Computed properties of CdLa4Al3 (R-3m)

This crystal was derived from MgLa4Al3 (R-3m) by replacing Mg by Cd.

Method
The geometry is from r2SCAN (our DFT code, 500 eV cutoff) under symmetry constraints. Single-point runs followed with the hybrid HSE06 (our DFT code) and the hybrid HISS+SOC (our DFT code). Values from PBEsol (our DFT code) follow a separate relaxation.

Computing times, on virtual CPUs of a shared AMD EPYC server
Method | k-points | One run
r2SCAN (our DFT code) | 8×8×8 | 64 s on 1 CPU
PBEsol (our DFT code) | 8×8×8 | 56 s on 1 CPU
v2-sregTM (VASP) | 8×8×8 | not given
r2SCAN+SOC (our DFT code) | 8×8×8 | 97 s on 2 CPUs
HSE06 (our DFT code) | 7×7×7 | 56 s on 8 CPUs
HISS+SOC (our DFT code) | 7×7×7 | 3.1 min on 16 CPUs
One run is the wall time to compute the 8-atom cell from scratch, at fixed geometry with those k-points, plus any analysis of its bands, orbitals and charges, which differs between methods.

HSE06 tends to make a metal's bands too wide and its moments too large, so a GGA is often nearer to measurement. HISS+SOC tends to make a metal's bands too wide and its moments too large, so a GGA is often nearer to measurement. HISS is a doubly range-separated hybrid on PBE, with exact exchange only at middle range. The density of states is a broadened average over interpolated bands, and can be 20% or more from the value at the Fermi level itself.

Structure
The crystal is trigonal (R-3m). Its primitive cell in fractional coordinates:
a, b, c = 5.446, 5.446, 9.425 Å; α, β, γ = 106.79°, 106.79°, 60°
Cd 0 0 0
Al 0.5 0.5 0.5
Al 0.2525 0.2525 0.7575
Al 0.7475 0.7475 0.2425
La 0.1271 0.1271 0.3814
La 0.8729 0.8729 0.6186
La 0.3774 0.3774 0.1323
La 0.6226 0.6226 0.8677

Properties
Formation energy (eV/atom): r2SCAN gives −0.380, PBEsol gives −0.322
Volume per atom (Å³): r2SCAN gives 28.53, PBEsol gives 27.11
Bulk modulus (GPa): PBEsol gives 52
Density of states at E_F (states/eV per atom): r2SCAN gives 0.74, HSE06 gives 0.54, PBEsol gives 0.89, HISS+SOC gives 0.50
Shear modulus (GPa): PBEsol gives 25
Debye temperature from elasticity (K): PBEsol gives 233
Highest phonon at Γ (cm⁻¹): PBEsol gives 218

It has no band gap in r2SCAN. It has none in HSE06 or HISS+SOC either. r2SCAN in the program GPAW has no result, as it didn't converge within the allowed steps.

Stability
At 0 K, PBEsol finds an imaginary vibration in a supercell of 64 atoms, which may only come from too few k-points.